CuCoSe2 (P3m1)

This crystal was built from CuFeSe2 (P3m1; itself made from ZnSe by substitution) by replacing Fe by Co.

PBE: plane-wave DFT (VASP), gave the structure
PET-OMat-S: machine-learned potential, relaxed for itself
LDA: plane-wave DFT (GPAW), at the PBE geometry

Computing times, on virtual CPUs of a shared server
Method | k-points | One run
PBE (VASP) | 12×12×6 | not given
LDA (GPAW) | 12×12×6 | 2.8 min on 4 CPUs
PET-OMat-S | n/a | under 1 s on 1 CPU
One run is the wall time to compute the 4-atom cell from scratch, at fixed geometry with those k-points, plus any analysis of its bands, orbitals and charges, which differs between methods.

The density of states is a broadened average over interpolated bands, and can be 20% or more from the value at the Fermi level itself. The Fermi velocity is from interpolated bands, which at times puts it 10 to 20% too low. Bulk CuCoSe2 was computed with parallel spins. At its relaxed geometry under PBE, one antiparallel start ends about 30 meV per magnetic atom lower, so the moment, gap and stability given are not the ground state's.

The crystal is trigonal (P3m1). Its primitive cell in POSCAR format:
CuCoSe2
1.0
1.8996 3.2902 0
-3.7992 0 0
0 0 6.4057
Co Cu Se
1 1 2
Direct
0.6667 0.3333 0.5011
0.3333 0.6667 0.0059
0.3333 0.6667 0.3827
0.6667 0.3333 0.8603

At 0 K, PET-OMat-S finds no imaginary vibration in a supercell of 32 atoms.

Property | Method and value
Formation energy (eV/atom) | PBE gives −0.091, PET-OMat-S gives −0.099
Spin moment per atom (μB) | PBE gives 0.34, LDA gives 0.26
Volume per atom (Å³) | PBE gives 20.02, PET-OMat-S gives 20.09
Bulk modulus (GPa) | PET-OMat-S gives 57
Density of states at E_F (states/eV per atom) | PBE gives 0.87, LDA gives 0.97
Mean Fermi velocity (10⁵ m/s) | PBE gives 3.4, LDA gives 3.2

It has no band gap in PBE, and the states at the Fermi level are mainly Co d and Se p.